BaPdS2O (Cmcm)

This crystal was modelled from SrNiO3 (P63/mmc) by replacing 66.7% of the O by S in an ordered pattern, then replacing Ni by Pd, then replacing Sr by Ba.

How was it computed?
Structure relaxed by r2SCAN in our DFT code. Also run on that structure: the hybrid HSE06 (our DFT code). Relaxed separately: PBEsol (our DFT code) and the machine-learned potential MACE-MPA-0.

Computing times, on virtual CPUs of a shared AMD EPYC server
Method | k-points | One run
r2SCAN (our DFT code) | 6×6×5 | 74 s on 1 CPU
r2SCAN (VASP) | 6×6×5 | not given
PBEsol (our DFT code) | 6×6×5 | 47 s on 1 CPU
r2SCAN+D3(BJ)-ATM (our DFT code) | 6×6×5 | 38 s on 1 CPU
HSE06 (our DFT code) | 6×6×5 | 72 s on 6 CPUs
MACE-MPA-0 | n/a | under 1 s on 1 CPU
PBEsol+DMFT (w2dynamics) | 8×6×8 | not given
One run is the wall time to compute the 10-atom cell from scratch, at fixed geometry with those k-points, plus any analysis of its bands, orbitals and charges, which differs between methods. DMFT's k-points and times are for primitive cells, which can have fewer atoms, and one run covers its bands and all the iterations of its loop.

A machine-learned potential finds that this structure, once disturbed, distorts and gains at least 110 meV per atom. The formation energy's elemental references include the S8 molecule. HSE06 tends to make a metal's bands too wide and its moments too large, so a GGA is often nearer to measurement. The density of states is a broadened average over interpolated bands, and can be 20% or more from the value at the Fermi level itself.

Where are the atoms?
data_BaPdS2O
_symmetry_space_group_name_H-M 'Cmcm'
_symmetry_Int_Tables_number 63
_cell_length_a 5.353
_cell_length_b 12.366
_cell_length_c 6.139
_cell_angle_alpha 90
_cell_angle_beta 90
_cell_angle_gamma 90
loop_
_atom_site_label
_atom_site_fract_x
_atom_site_fract_y
_atom_site_fract_z
S1 0.2181 0.389 0.25
O1 0 0.1064 0.25
Pd1 0 0 0
Ba1 0 0.6484 0.25

What does the calculation predict?
Formation energy (eV/atom): r2SCAN gives −1.205, PBEsol gives −1.126, MACE-MPA-0 gives −1.141
Volume per atom (Å³): r2SCAN gives 20.32, PBEsol gives 19.52, MACE-MPA-0 gives 20.84
Density of states at E_F (states/eV per atom): r2SCAN gives 0.44, HSE06 gives 0.32, PBEsol gives 0.49
Highest phonon at Γ (cm⁻¹): PBEsol gives 522, MACE-MPA-0 gives 407

It has no band gap in r2SCAN, and the states at the Fermi level are mainly S p and Pd d. It has none in HSE06 either. Dynamical mean-field theory (PBEsol+DMFT in w2dynamics; U = 5.2 eV and J = 0.7 eV on Pd d; a static U of 8 eV on O p and 3 eV on S p) describes the paramagnet at 600 K. Such results depend on U and J, and some true Mott insulators stay metals. The paramagnet is a Fermi liquid. It has a mass enhancement of 1.1 and no large unscreened d moment.

What is known of its stability?
At 0 K, PBEsol finds it unstable, with imaginary vibration at the zone centre (down to 81i cm⁻¹).